Monoclinic TlCrO2F2 from first principles

The starting structure is that of NaVO2F2 (P21), with V replaced by Cr, and Na replaced by Tl.

Method
VASP relaxed the atoms and the lattice in PBE+U, with PBE PAW potentials (O, F, Cr_pv, Tl_d), a 520 eV cutoff, Gaussian smearing of 0.05 eV, U = 3.7 eV on Cr d and 4×3×3 k-points along the computed cell's own vectors. r2SCAN was run once at that geometry, with no U, from the same starting spins. Its potential for Cr has the 3p shell in the core. The spins are collinear and spin–orbit coupling is left out, so no moment has an orbital part. An atom's moment is the part within a sphere round it, so the atoms' moments needn't add up to the cell's. In a test, such moments on V to Ni lay typically 0.2 to 0.4 μB from measured ordered moments. In a test, a search of spin orders like the one below ended with antiparallel spins for three in four known antiferromagnets, and with parallel ones for seven in eight ferromagnets.

Computing times, on virtual CPUs of a shared Intel Xeon server
Method | k-points | Work | Runs | Total CPU time
PBE+U (VASP) | 4×3×3 | 1 cell of 24 atoms, relaxed | 12 | 6 h
r2SCAN (VASP) | 4×3×3 | 1 cell of 24 atoms, fixed geometry | 1 | 2.8 h
A total includes any relaxation, mostly from another method's geometry, and further runs for band edges, spin states, other properties or references, whose cells and meshes can differ.

The atoms moved far, or the cell changed much in shape, as it relaxed. So its bonds may not be those of the starting structure. The PBE+U formation energy is against the pure elements, each relaxed by the same method but with no U on Cr. It includes the fitted corrections of Wang et al. (2021) that the Materials Project uses: −0.687 eV for each O, −0.462 eV for each F and −1.999 eV for each Cr. In a test on known compounds, such values lay typically 0.05 eV per atom from measured enthalpies, and over 0.18 in one case of ten. It doesn't show whether the crystal is stable against other compounds.

Structure
The crystal is monoclinic (P21/m). Its 24-atom cell in extended XYZ format, in Å:
24
Lattice="7.0848 0 -0.1493 0 7.3298 0 -2.8766 0 7.7317" pbc="T T T"
O 3.054 0.88 4.931
O 1.154 2.713 2.652
O 3.913 2.713 6.838
O 0.295 0.88 0.745
O 3.054 4.545 4.931
O 1.154 6.377 2.652
O 3.913 6.377 6.838
O 0.295 4.545 0.745
F 2.252 2.713 0.39
F 1.956 0.88 7.192
F -1.593 0.88 5.84
F 5.801 2.713 1.742
F 2.252 6.377 0.39
F 1.956 4.545 7.192
F -1.593 4.545 5.84
F 5.801 6.377 1.742
Cr 3.717 0.88 6.383
Cr 0.491 2.713 1.199
Cr 3.717 4.545 6.383
Cr 0.491 6.377 1.199
Tl 0.318 2.713 5.677
Tl 3.89 0.88 1.906
Tl 0.318 6.377 5.677
Tl 3.89 4.545 1.906

Spin moments in μB, in the same order of atoms:
PBE+U: −0.25 −0.25 −0.02 −0.02 0.25 0.25 0.02 0.02 0.00 0.00 0.00 0.00 0.00 0.00 0.00 0.00 1.28 1.28 −1.28 −1.28 0.00 0.00 0.00 0.00
r2SCAN: −0.27 −0.27 −0.02 −0.02 0.27 0.27 0.02 0.02 0.01 0.01 0.01 0.01 −0.01 −0.01 −0.01 −0.01 1.20 1.20 −1.20 −1.20 0.00 0.00 0.00 0.00

Results
Net spin moment of the 24-atom cell: PBE+U gives 0.00 μB, r2SCAN gives 0.00 μB
Formation energy: PBE+U gives −1.987 eV/atom
Volume: PBE+U gives 16.60 Å³ per atom

In PBE+U the state given has antiparallel spins that cancel, and a gap at the computed k-points. Its spins started with sizes of 4 μB on Cr. The cell was doubled to hold this order. The crystal was first relaxed from a start with parallel spins, and two other patterns of signs were then tried at that geometry. The lower lay 10 meV per atom of Cr below the first state, so it was relaxed in its turn and is the one given. The first had parallel spins, with a net moment of 4.00 μB for this cell. So small a difference leaves the true order open. The relaxation kept the symmetry of the atoms and their starting spins. Any distortions of under 0.02 Å were then averaged out. The crystal started in the space group P21 and ended in P21/m. That change may belong to this one state at 0 K, and need not be seen in a sample.